Relaxed structures from a DFT study of interstitial P in Si (Fd-3m)

They can include metastable forms and reference structures, such as a clean host or a free molecule. Learned potentials proposed many of the starting structures, and made any amorphous part.

A periodic cell (PSi54, charge +1), relaxed in DD-RSH-CAM:
55
Lattice="8.1665 -8.1665 0 8.1665 0 8.1665 0 -8.1665 8.1665" pbc="T T T"
Si 7.498 -6.121 2.032
Si 4.767 -3.392 2.033
Si 2.009 -0.717 1.999
Si 8.835 -10.221 3.4
Si 6.133 -7.471 3.395
Si 3.416 -4.756 3.396
Si 7.488 -8.839 4.738
Si 4.772 -6.116 4.746
Si 10.111 -6.101 4.745
Si 2.051 -3.398 4.739
Si 4.782 -0.778 4.744
Si 7.491 -3.395 4.757
Si 8.868 -12.914 6.119
Si 6.142 -10.188 6.12
Si 11.573 -10.235 6.128
Si 3.416 -7.469 6.12
Si 8.817 -7.481 6.124
Si 6.129 -4.76 6.109
Si 10.25 -8.801 7.439
Si 7.528 -11.528 7.458
Si 4.774 -8.833 7.465
Si 2.054 -6.112 7.468
Si 7.479 -6.111 7.468
Si 4.777 -3.409 7.467
Si 10.16 -3.371 7.518
Si 7.523 -0.734 7.519
Si 12.943 -6.112 7.589
Si 8.859 -15.632 8.83
Si 11.576 -12.919 8.829
Si 3.425 -10.198 8.827
Si 8.897 -10.158 8.812
Si 6.137 -7.481 8.828
Si 6.191 -12.863 8.862
Si 14.278 -10.224 8.855
Si 11.564 -7.492 8.886
Si 8.831 -4.776 8.856
Si 10.241 -11.528 10.168
Si 7.529 -8.814 10.169
Si 12.947 -8.839 10.206
Si 4.787 -6.102 10.158
Si 10.215 -6.109 10.207
Si 7.466 -3.42 10.207
Si 11.579 -15.644 11.463
Si 8.832 -12.849 11.509
Si 6.202 -10.223 11.507
Si 14.28 -12.944 11.579
Si 11.575 -10.181 11.561
Si 8.874 -7.481 11.565
Si 12.955 -11.52 12.894
Si 10.226 -8.83 12.925
Si 7.534 -6.104 12.899
P 12.26 -14.961 13.624
Si 14.411 -15.653 14.271
Si 11.581 -12.812 14.269
Si 8.864 -10.197 14.273

A periodic cell (PSi54, net moment 1 μB), relaxed in DD-RSH-CAM:
55
Lattice="8.1665 -8.1665 0 8.1665 0 8.1665 0 -8.1665 8.1665" pbc="T T T"
Si 4.738 -3.423 1.955
Si 7.48 -6.107 2.052
Si 2.076 -0.648 2.058
Si 8.841 -10.196 3.376
Si 6.117 -7.476 3.403
Si 3.391 -4.757 3.362
Si 4.79 -0.816 4.639
Si 7.487 -8.841 4.743
Si 4.745 -6.106 4.735
Si 2.035 -3.395 4.727
Si 7.453 -3.38 4.734
Si 10.212 -6.09 4.775
Si 8.855 -12.943 6.119
Si 6.102 -10.187 6.105
Si 11.583 -10.216 6.114
Si 3.393 -7.476 6.102
Si 8.832 -7.46 6.108
Si 6.113 -4.756 6.104
Si 7.483 -11.554 7.431
Si 10.206 -8.835 7.432
Si 4.748 -8.83 7.466
Si 2.053 -6.119 7.478
Si 7.469 -6.109 7.468
Si 4.754 -3.416 7.477
Si 10.074 -3.268 7.468
Si 7.516 -0.713 7.647
Si 12.673 -5.84 7.689
Si 6.167 -12.894 8.844
Si 3.374 -10.182 8.823
Si 8.854 -10.206 8.809
Si 6.116 -7.48 8.829
Si 11.541 -7.51 8.843
Si 8.818 -4.735 8.827
Si 8.88 -15.609 8.895
Si 11.562 -12.925 8.865
Si 14.244 -10.243 8.893
Si 10.21 -6.106 10.136
Si 10.193 -11.555 10.202
Si 7.484 -8.853 10.157
Si 12.913 -8.834 10.214
Si 4.764 -6.128 10.199
Si 7.455 -3.43 10.23
Si 6.112 -10.29 11.445
Si 8.899 -7.478 11.463
Si 11.6 -15.632 11.613
Si 14.264 -12.952 11.604
Si 8.837 -12.91 11.585
Si 11.544 -10.192 11.579
Si 7.594 -6.141 12.831
Si 12.896 -11.559 12.936
Si 10.178 -8.816 12.904
P 13.222 -14.632 13.865
Si 6.632 -8.016 13.921
Si 11.411 -12.764 14.327
Si 8.753 -10.122 14.264

A periodic cell (PSi54, charge -1), relaxed in DD-RSH-CAM:
55
Lattice="8.1665 -8.1665 0 8.1665 0 8.1665 0 -8.1665 8.1665" pbc="T T T"
Si 4.746 -3.435 1.943
Si 7.476 -6.1 2.045
Si 2.076 -0.649 2.049
Si 8.843 -10.202 3.369
Si 6.125 -7.476 3.406
Si 3.397 -4.753 3.366
Si 4.81 -0.797 4.645
Si 7.5 -8.84 4.748
Si 4.751 -6.106 4.739
Si 2.047 -3.386 4.734
Si 7.449 -3.378 4.72
Si 10.23 -6.086 4.775
Si 8.862 -12.942 6.109
Si 6.11 -10.191 6.105
Si 11.601 -10.202 6.108
Si 3.395 -7.479 6.106
Si 8.85 -7.455 6.11
Si 6.12 -4.752 6.109
Si 7.489 -11.562 7.43
Si 10.229 -8.824 7.437
Si 4.755 -8.833 7.47
Si 2.05 -6.119 7.482
Si 7.478 -6.111 7.471
Si 4.758 -3.408 7.481
Si 10.057 -3.261 7.459
Si 7.485 -0.695 7.622
Si 12.67 -5.865 7.663
Si 6.155 -12.911 8.825
Si 3.371 -10.192 8.819
Si 8.866 -10.203 8.801
Si 6.124 -7.482 8.837
Si 8.818 -4.729 8.837
Si 8.866 -15.62 8.888
Si 11.566 -12.925 8.866
Si 14.256 -10.241 8.902
Si 11.554 -7.497 8.858
Si 10.223 -6.101 10.136
Si 10.196 -11.554 10.206
Si 7.498 -8.858 10.162
Si 12.916 -8.832 10.22
Si 4.762 -6.131 10.2
Si 7.435 -3.45 10.251
Si 6.103 -10.293 11.437
Si 8.92 -7.47 11.453
Si 11.604 -15.639 11.618
Si 8.832 -12.913 11.584
Si 11.557 -10.192 11.582
Si 14.257 -12.995 11.652
Si 7.615 -6.169 12.835
Si 12.896 -11.57 12.947
Si 10.186 -8.815 12.893
P 13.064 -14.66 13.844
Si 6.59 -7.942 13.933
Si 11.409 -12.755 14.332
Si 8.735 -10.104 14.253

A periodic cell (PSi54, charge -3), relaxed in DD-RSH-CAM:
55
Lattice="8.1665 -8.1665 0 8.1665 0 8.1665 0 -8.1665 8.1665" pbc="T T T"
Si 7.487 -6.119 2.024
Si 4.763 -3.402 2.038
Si 2.041 -0.682 2.032
Si 8.848 -10.212 3.418
Si 6.129 -7.482 3.412
Si 3.402 -4.769 3.407
Si 10.23 -6.1 4.743
Si 7.487 -8.846 4.769
Si 4.755 -6.135 4.759
Si 2.036 -3.418 4.76
Si 7.483 -3.403 4.758
Si 4.76 -0.686 4.761
Si 6.12 -10.203 6.132
Si 11.56 -10.215 6.128
Si 8.865 -7.466 6.107
Si 6.122 -4.772 6.126
Si 8.846 -12.933 6.155
Si 3.406 -7.485 6.158
Si 7.483 -11.573 7.444
Si 4.758 -8.851 7.455
Si 10.196 -8.848 7.481
Si 2.042 -6.132 7.471
Si 7.487 -6.142 7.48
Si 12.938 -6.124 7.482
Si 4.758 -3.406 7.465
Si 10.207 -3.398 7.491
Si 7.463 -0.706 7.509
Si 8.844 -15.654 8.84
Si 6.13 -12.918 8.847
Si 11.561 -12.937 8.771
Si 8.785 -10.193 8.841
Si 6.141 -7.548 8.844
Si 11.574 -7.483 8.85
Si 3.411 -10.202 8.853
Si 14.266 -10.236 8.877
Si 8.847 -4.768 8.858
Si 10.127 -11.546 10.178
Si 7.49 -8.85 10.222
Si 12.922 -8.823 10.208
Si 4.778 -6.21 10.176
Si 10.212 -6.127 10.212
Si 7.506 -3.421 10.216
P 12.254 -12.23 10.901
Si 11.577 -15.671 11.573
Si 14.385 -12.957 11.617
Si 8.827 -12.915 11.567
Si 6.119 -10.213 11.568
Si 11.548 -10.098 11.609
Si 8.847 -7.499 11.554
Si 10.186 -8.788 12.945
Si 7.552 -6.157 12.933
Si 12.936 -11.578 13.01
Si 14.304 -15.658 14.299
Si 11.571 -12.931 14.321
Si 8.842 -10.196 14.306

A periodic cell (PSi54, charge -2, net moment 1 μB), relaxed in DD-RSH-CAM:
55
Lattice="8.1665 -8.1665 0 8.1665 0 8.1665 0 -8.1665 8.1665" pbc="T T T"
Si 7.486 -6.122 2.027
Si 4.763 -3.405 2.034
Si 2.041 -0.684 2.032
Si 8.85 -10.209 3.417
Si 6.129 -7.48 3.412
Si 3.401 -4.767 3.41
Si 10.234 -6.097 4.743
Si 7.488 -8.843 4.766
Si 4.754 -6.136 4.76
Si 2.033 -3.416 4.76
Si 7.476 -3.408 4.764
Si 4.757 -0.692 4.766
Si 8.838 -12.931 6.142
Si 11.558 -10.217 6.13
Si 3.404 -7.499 6.14
Si 8.869 -7.464 6.107
Si 6.116 -4.775 6.129
Si 6.132 -10.194 6.152
Si 7.492 -11.576 7.459
Si 4.757 -8.839 7.467
Si 10.201 -8.84 7.479
Si 2.032 -6.141 7.451
Si 7.494 -6.133 7.479
Si 12.941 -6.121 7.481
Si 4.749 -3.415 7.468
Si 10.212 -3.395 7.487
Si 7.46 -0.709 7.511
Si 8.845 -15.657 8.842
Si 6.132 -12.92 8.848
Si 11.546 -12.947 8.785
Si 8.796 -10.18 8.838
Si 6.151 -7.529 8.843
Si 11.576 -7.477 8.844
Si 3.411 -10.2 8.851
Si 14.262 -10.24 8.878
Si 8.853 -4.762 8.852
Si 10.119 -11.558 10.177
Si 7.484 -8.848 10.214
Si 12.927 -8.816 10.202
Si 4.771 -6.215 10.189
Si 10.211 -6.126 10.208
Si 7.511 -3.414 10.213
P 12.259 -12.229 10.9
Si 11.572 -15.678 11.579
Si 8.823 -12.921 11.571
Si 14.397 -12.948 11.618
Si 6.12 -10.213 11.57
Si 11.558 -10.093 11.6
Si 8.849 -7.497 11.561
Si 10.171 -8.807 12.942
Si 7.54 -6.17 12.938
Si 12.95 -11.566 12.999
Si 14.299 -15.666 14.302
Si 11.58 -12.923 14.318
Si 8.834 -10.205 14.306

A periodic cell (PSi54, net moment 1 μB), relaxed in r2SCAN with forces of up to 0.11 eV/Å left:
55
Lattice="8.1665 -8.1665 0 8.1665 0 8.1665 0 -8.1665 8.1665" pbc="T T T"
Si 7.425 -6.142 1.974
Si 2.031 -0.672 2.028
Si 4.73 -3.376 2.053
Si 8.843 -10.22 3.39
Si 6.101 -7.5 3.385
Si 3.395 -4.77 3.404
Si 10.033 -6.083 4.6
Si 7.469 -8.856 4.728
Si 4.75 -6.143 4.749
Si 7.449 -3.425 4.727
Si 2.046 -3.398 4.754
Si 4.749 -0.641 4.777
Si 8.854 -12.933 6.115
Si 6.112 -10.214 6.113
Si 11.574 -10.203 6.123
Si 3.39 -7.501 6.119
Si 8.815 -7.472 6.081
Si 6.107 -4.781 6.116
P 11.929 -6.555 6.399
Si 7.512 -11.541 7.449
Si 10.219 -8.808 7.445
Si 4.754 -8.859 7.471
Si 2.03 -6.14 7.472
Si 7.465 -6.145 7.464
Si 4.75 -3.421 7.469
Si 10.164 -3.405 7.522
Si 7.575 -0.816 7.48
Si 13.44 -6.509 7.943
Si 8.827 -15.67 8.825
Si 11.553 -12.942 8.838
Si 3.386 -10.2 8.844
Si 8.866 -10.172 8.83
Si 6.108 -7.498 8.846
Si 6.161 -12.813 8.886
Si 14.305 -10.27 8.852
Si 8.833 -4.812 8.854
Si 11.588 -7.591 8.95
Si 10.182 -11.576 10.175
Si 7.475 -8.857 10.197
Si 4.741 -6.139 10.197
Si 10.223 -6.145 10.208
Si 7.48 -3.455 10.225
Si 12.939 -8.957 10.252
Si 8.717 -12.921 11.447
Si 11.532 -15.63 11.573
Si 14.269 -12.976 11.591
Si 11.553 -10.253 11.578
Si 6.103 -10.193 11.583
Si 8.844 -7.512 11.573
Si 12.926 -11.576 12.91
Si 10.207 -8.88 12.925
Si 7.489 -6.148 12.947
Si 11.265 -12.725 14.053
Si 14.436 -15.801 14.326
Si 8.873 -10.291 14.264
